Relaxed structures: Cu2H2OS

A uniaxial stress strained Cu2H2OS along [010]. Positive strain is tensile. Indices refer to the conventional cell of the ordered crystal (Pm). The atoms and the rest of the lattice relaxed, so that the only stress is the imposed one.

Cu2H2OS (Pm), -0.8% uniaxial strain along [010], relaxed in PBE (VASP) (doubtful):
{"group": "Pm", "cell": {"a": 4.295, "b": 3.73, "c": 4.443, "beta": 90.06}, "sites": [["Cu", "1a", 0.8242, 0, 0.5927], ["Cu", "1b", 0.0517, 0.5, 0.937], ["H", "1a", 0.3851, 0, 0.0934], ["H", "1b", 0.5953, 0.5, 0.2629], ["O", "1b", 0.8141, 0.5, 0.3242], ["S", "1a", 0.3295, 0, 0.7897]]}

Cu2H2OS (Pm), -1.6% uniaxial strain along [010], relaxed in PBE (VASP) (doubtful):
{"group": "Pm", "cell": {"a": 4.296, "b": 3.7, "c": 4.474, "beta": 90.18}, "sites": [["Cu", "1a", 0.8245, 0, 0.5934], ["Cu", "1b", 0.0495, 0.5, 0.9398], ["H", "1a", 0.3872, 0, 0.0907], ["H", "1b", 0.5948, 0.5, 0.2629], ["O", "1b", 0.8136, 0.5, 0.324], ["S", "1a", 0.3303, 0, 0.7893]]}

Cu2H2OS (Pm), -2.4% uniaxial strain along [010], relaxed in PBE (VASP) (doubtful):
{"group": "Pm", "cell": {"a": 4.298, "b": 3.67, "c": 4.504, "beta": 90.31}, "sites": [["Cu", "1a", 0.8247, 0, 0.5941], ["Cu", "1b", 0.0476, 0.5, 0.9426], ["H", "1a", 0.3892, 0, 0.0881], ["H", "1b", 0.5944, 0.5, 0.2627], ["O", "1b", 0.8131, 0.5, 0.3237], ["S", "1a", 0.3311, 0, 0.7888]]}

Cu2H2OS (Pm), -2.4% uniaxial strain along [010], other dimensions held, relaxed in PBE (VASP) (doubtful):
{"group": "Pm", "cell": {"a": 4.293, "b": 3.67, "c": 4.411, "beta": 90.05}, "sites": [["Cu", "1a", 0.1734, 0, 0.5906], ["Cu", "1b", 0.949, 0.5, 0.9379], ["H", "1a", 0.6119, 0, 0.0968], ["H", "1b", 0.4086, 0.5, 0.2606], ["O", "1b", 0.1902, 0.5, 0.3235], ["S", "1a", 0.6669, 0, 0.7907]]}
